Relaxed structures: SrSn2Se3

The outermost plane of Se on both faces of a (010) film of SrSn2Se3 was replaced by S or Te. The film has 12 atoms in its cell. They relaxed, at the in-plane lattice that an earlier step gave it.

A (010) film of SrSn2Se3, about 11 Å thick (on the ordered crystal's own axes), relaxed in PBEsol (our DFT code):
12
Lattice="7.4043 0 0 0 4.0175 0 0 0 22.7274" pbc="T T F"
Se 2.067 2.009 6.604
Sn 3.79 0 7.519
Sr 0.142 0 7.831
Se 5.74 2.009 9.072
Se 2.414 0 9.954
Sn 3.912 2.009 11.245
Sn 0.21 2.009 11.483
Se 6.117 0 12.774
Se 2.038 2.009 13.656
Sr 3.844 0 14.897
Sn 0.088 0 15.209
Se 5.769 2.009 16.123

A (010) film of SrSn2Se3, about 11 Å thick (on the ordered crystal's own axes), relaxed in r2SCAN (our DFT code) (doubtful: this method may have relaxed the cell to another structure than the given one):
12
Lattice="7.4043 0 0 0 4.0175 0 0 0 22.7274" pbc="T T F"
Se 1.992 2.009 6.134
Sn 3.761 0 6.921
Sr 0.119 0 7.531
Se 5.706 2.009 8.688
Se 2.527 0 9.435
Sn 3.961 2.009 10.66
Sn 0.259 2.009 12.067
Se 6.23 0 13.293
Se 2.004 2.009 14.039
Sr 3.821 0 15.197
Sn 0.058 0 15.807
Se 5.694 2.009 16.594

A (010) film of SrSn2Se3, about 11 Å thick (on the ordered crystal's own axes), relaxed in optB88-vdW (SIESTA):
12
Lattice="7.4043 0 0 0 4.0175 0 0 0 22.7274" pbc="T T F"
Se 2.042 2.009 6.294
Sn 3.803 0 7.298
Sr 0.149 0 7.665
Se 5.79 2.009 8.993
Se 2.37 0 9.822
Sn 3.911 2.009 11.21
Sn 0.209 2.009 11.517
Se 6.072 0 12.906
Se 2.088 2.009 13.734
Sr 3.851 0 15.063
Sn 0.101 0 15.43
Se 5.744 2.009 16.433

A (010) film of SrSn2Se3, about 11 Å thick (on the ordered crystal's own axes), with S for the outermost Se, relaxed in PBEsol (our DFT code):
12
Lattice="7.4043 0 0 0 4.0175 0 0 0 22.5179" pbc="T T F"
S 2.019 2.009 6.771
Sn 3.733 0 7.422
Sr 0.184 0 7.782
Se 5.692 2.009 8.919
Se 2.453 0 9.908
Sn 3.985 2.009 11.134
Sn 0.283 2.009 11.384
Se 6.156 0 12.61
Se 1.989 2.009 13.599
Sr 3.886 0 14.736
Sn 0.031 0 15.096
S 5.721 2.009 15.747

A (010) film of SrSn2Se3, about 11 Å thick (on the ordered crystal's own axes), with S for the outermost Se, relaxed in r2SCAN (our DFT code) (doubtful: this method may have relaxed the cell to another structure than the given one):
12
Lattice="7.4043 0 0 0 4.0175 0 0 0 22.5179" pbc="T T F"
S 1.975 2.009 6.273
Sn 3.702 0 6.833
Sr 0.165 0 7.444
Se 5.67 2.009 8.503
Se 2.542 0 9.389
Sn 4.012 2.009 10.554
Sn 0.31 2.009 11.964
Se 6.244 0 13.129
Se 1.968 2.009 14.015
Sr 3.867 0 15.074
Sn 0 0 15.685
S 5.677 2.009 16.245

A (010) film of SrSn2Se3, about 11 Å thick (on the ordered crystal's own axes), with S for the outermost Se, relaxed in optB88-vdW (SIESTA):
12
Lattice="7.4043 0 0 0 4.0175 0 0 0 22.5179" pbc="T T F"
S 2.022 2.009 6.436
Sn 3.765 0 7.21
Sr 0.185 0 7.574
Se 5.764 2.009 8.853
Se 2.385 0 9.759
Sn 3.944 2.009 11.107
Sn 0.242 2.009 11.411
Se 6.087 0 12.759
Se 2.062 2.009 13.665
Sr 3.887 0 14.944
Sn 0.063 0 15.308
S 5.725 2.009 16.082

A (010) film of SrSn2Se3, about 11 Å thick (on the ordered crystal's own axes), with Te for the outermost Se, relaxed in PBEsol (our DFT code):
12
Lattice="7.4043 0 0 0 4.0175 0 0 0 22.5179" pbc="T T F"
Te 2.112 2.009 6.113
Sn 3.855 0 7.377
Sr 0.084 0 7.702
Se 5.768 2.009 9.01
Se 2.397 0 9.765
Sn 3.849 2.009 11.12
Sn 0.147 2.009 11.398
Se 6.099 0 12.753
Se 2.066 2.009 13.508
Sr 3.787 0 14.816
Sn 0.153 0 15.141
Te 5.814 2.009 16.405

A (010) film of SrSn2Se3, about 11 Å thick (on the ordered crystal's own axes), with Te for the outermost Se, relaxed in r2SCAN (our DFT code) (doubtful: this method may have relaxed the cell to another structure than the given one):
12
Lattice="7.4043 0 0 0 4.0175 0 0 0 22.5179" pbc="T T F"
Te 2.017 2.009 5.607
Sn 3.836 0 6.732
Sr 0.043 0 7.373
Se 5.762 2.009 8.66
Se 2.517 0 9.182
Sn 3.889 2.009 10.493
Sn 0.187 2.009 12.025
Se 6.22 0 13.336
Se 2.06 2.009 13.858
Sr 3.745 0 15.145
Sn 0.134 0 15.786
Te 5.719 2.009 16.911

A (010) film of SrSn2Se3, about 11 Å thick (on the ordered crystal's own axes), with Te for the outermost Se, relaxed in optB88-vdW (SIESTA):
12
Lattice="7.4043 0 0 0 4.0175 0 0 0 22.5179" pbc="T T F"
Te 2.062 2.009 5.819
Sn 3.852 0 7.147
Sr 0.099 0 7.559
Se 5.814 2.009 8.927
Se 2.367 0 9.646
Sn 3.872 2.009 11.085
Sn 0.17 2.009 11.433
Se 6.069 0 12.872
Se 2.112 2.009 13.591
Sr 3.802 0 14.959
Sn 0.149 0 15.371
Te 5.764 2.009 16.699
